Relaxed structures: Ge2Bi2Te5

In Ge2Bi2Te5, every Te atom was replaced by S or Se. Each began in the structure of Ge2Bi2Te5, and the atoms and the lattice relaxed within its symmetry.

Ge2Bi2Te5 (Cm), unstable to distortion according to a learned potential, relaxed in LDA (CP2K):
{"group": "Cm", "cell": {"a": 13.491, "b": 6.085, "c": 9.526, "beta": 134.39}, "sites": [["Bi", "2a", 0.1816, 0.5, 0.794], ["Bi", "2a", 0.3167, 0, 0.2074], ["Ge", "2a", 0.0811, 0, 0.3595], ["Ge", "2a", 0.4849, 0, 0.9774], ["Te", "2a", 0.0032, 0, 0.0089], ["Te", "2a", 0.1142, 0.5, 0.4078], ["Te", "2a", 0.2119, 0, 0.8043], ["Te", "2a", 0.3128, 0.5, 0.2273], ["Te", "2a", 0.3936, 0, 0.6134]]}

Ge2Bi2Se5 (Cm), relaxed in PBEsol (VASP):
{"group": "Cm", "cell": {"a": 12.784, "b": 5.735, "c": 9.03, "beta": 133.85}, "sites": [["Bi", "2a", 0.1798, 0.5, 0.7823], ["Bi", "2a", 0.3106, 0, 0.2176], ["Ge", "2a", 0.0842, 0, 0.364], ["Ge", "2a", 0.4862, 0, 0.9813], ["Se", "2a", 0.0048, 0, 0.015], ["Se", "2a", 0.1023, 0.5, 0.3944], ["Se", "2a", 0.2202, 0, 0.8167], ["Se", "2a", 0.3123, 0.5, 0.2116], ["Se", "2a", 0.3996, 0, 0.617]]}

Ge2Bi2Se5 (Cm), relaxed in LDA (CP2K):
{"group": "Cm", "cell": {"a": 12.674, "b": 5.709, "c": 8.955, "beta": 133.76}, "sites": [["Bi", "2a", 0.1796, 0.5, 0.7834], ["Bi", "2a", 0.3115, 0, 0.2141], ["Ge", "2a", 0.0824, 0, 0.3615], ["Ge", "2a", 0.4846, 0, 0.9765], ["Se", "2a", 0.0052, 0, 0.0161], ["Se", "2a", 0.1045, 0.5, 0.3976], ["Se", "2a", 0.2195, 0, 0.8154], ["Se", "2a", 0.3135, 0.5, 0.2166], ["Se", "2a", 0.3992, 0, 0.6187]]}
